Relaxed structures: Y2Pd5Si2

In Y2Pd5Si2, one Si atom in 8 was replaced by Zn or Sn. All runs used one cell of 36 atoms, in which the atoms and the lattice relaxed.

Zn substituting for Si in Y2Pd5Si2 (P4/mmm), 1 in 8, relaxed in r2SCAN:
{"group": "I4mm", "cell": {"a": 8.271, "c": 18.025}, "sites": [["Pd", "2a", 0, 0, 0.2505], ["Pd", "2a", 0, 0, 0.7485], ["Pd", "4b", 0, 0.5, 0.2507], ["Pd", "8d", 0, 0.2489, 0.1344], ["Pd", "8d", 0, 0.2496, 0.8661], ["Pd", "8d", 0, 0.252, 0.365], ["Pd", "8d", 0, 0.2538, 0.6361], ["Si", "2a", 0, 0, 0.0646], ["Si", "2a", 0, 0, 0.4299], ["Si", "2a", 0, 0, 0.9349], ["Si", "4b", 0, 0.5, 0.0656], ["Si", "4b", 0, 0.5, 0.4352], ["Y", "8c", 0.2492, 0.2492, 0.0002], ["Y", "8c", 0.2494, 0.2494, 0.75], ["Zn", "2a", 0, 0, 0.5609]]}

Zn substituting for Si in Y2Pd5Si2 (P4/mmm), 1 in 8, relaxed in PBEsol:
{"group": "I4mm", "cell": {"a": 8.192, "c": 17.949}, "sites": [["Pd", "2a", 0, 0, 0.2491], ["Pd", "2a", 0, 0, 0.7504], ["Pd", "4b", 0, 0.5, 0.2504], ["Pd", "8d", 0, 0.2491, 0.6349], ["Pd", "8d", 0, 0.2498, 0.3657], ["Pd", "8d", 0, 0.2521, 0.8644], ["Pd", "8d", 0, 0.2526, 0.1366], ["Si", "2a", 0, 0, 0.4347], ["Si", "2a", 0, 0, 0.5648], ["Si", "2a", 0, 0, 0.9296], ["Si", "4b", 0, 0.5, 0.0661], ["Si", "4b", 0, 0.5, 0.4353], ["Y", "8c", 0.2494, 0.2494, 0.25], ["Y", "8c", 0.2497, 0.2497, 0.5004], ["Zn", "2a", 0, 0, 0.0596]]}

Sn substituting for Si in Y2Pd5Si2 (P4/mmm), 1 in 8, relaxed in r2SCAN:
{"group": "I4mm", "cell": {"a": 8.341, "c": 18.009}, "sites": [["Pd", "2a", 0, 0, 0.2502], ["Pd", "2a", 0, 0, 0.7516], ["Pd", "4b", 0, 0.5, 0.2516], ["Pd", "8d", 0, 0.2479, 0.6347], ["Pd", "8d", 0, 0.2495, 0.3656], ["Pd", "8d", 0, 0.2557, 0.8646], ["Pd", "8d", 0, 0.2626, 0.1389], ["Si", "2a", 0, 0, 0.4347], ["Si", "2a", 0, 0, 0.5651], ["Si", "2a", 0, 0, 0.9204], ["Si", "4b", 0, 0.5, 0.0652], ["Si", "4b", 0, 0.5, 0.4356], ["Sn", "2a", 0, 0, 0.0624], ["Y", "8c", 0.244, 0.244, 0.4986], ["Y", "8c", 0.2498, 0.2498, 0.7503]]}

Sn substituting for Si in Y2Pd5Si2 (P4/mmm), 1 in 8, relaxed in PBEsol:
{"group": "I4mm", "cell": {"a": 8.259, "c": 17.935}, "sites": [["Pd", "2a", 0, 0, 0.2505], ["Pd", "2a", 0, 0, 0.7514], ["Pd", "4b", 0, 0.5, 0.2513], ["Pd", "8d", 0, 0.2481, 0.6353], ["Pd", "8d", 0, 0.2497, 0.3652], ["Pd", "8d", 0, 0.256, 0.864], ["Pd", "8d", 0, 0.2609, 0.1394], ["Si", "2a", 0, 0, 0.4345], ["Si", "2a", 0, 0, 0.5652], ["Si", "2a", 0, 0, 0.92], ["Si", "4b", 0, 0.5, 0.0657], ["Si", "4b", 0, 0.5, 0.4359], ["Sn", "2a", 0, 0, 0.0609], ["Y", "8c", 0.2441, 0.2441, 0.4987], ["Y", "8c", 0.2499, 0.2499, 0.7503]]}
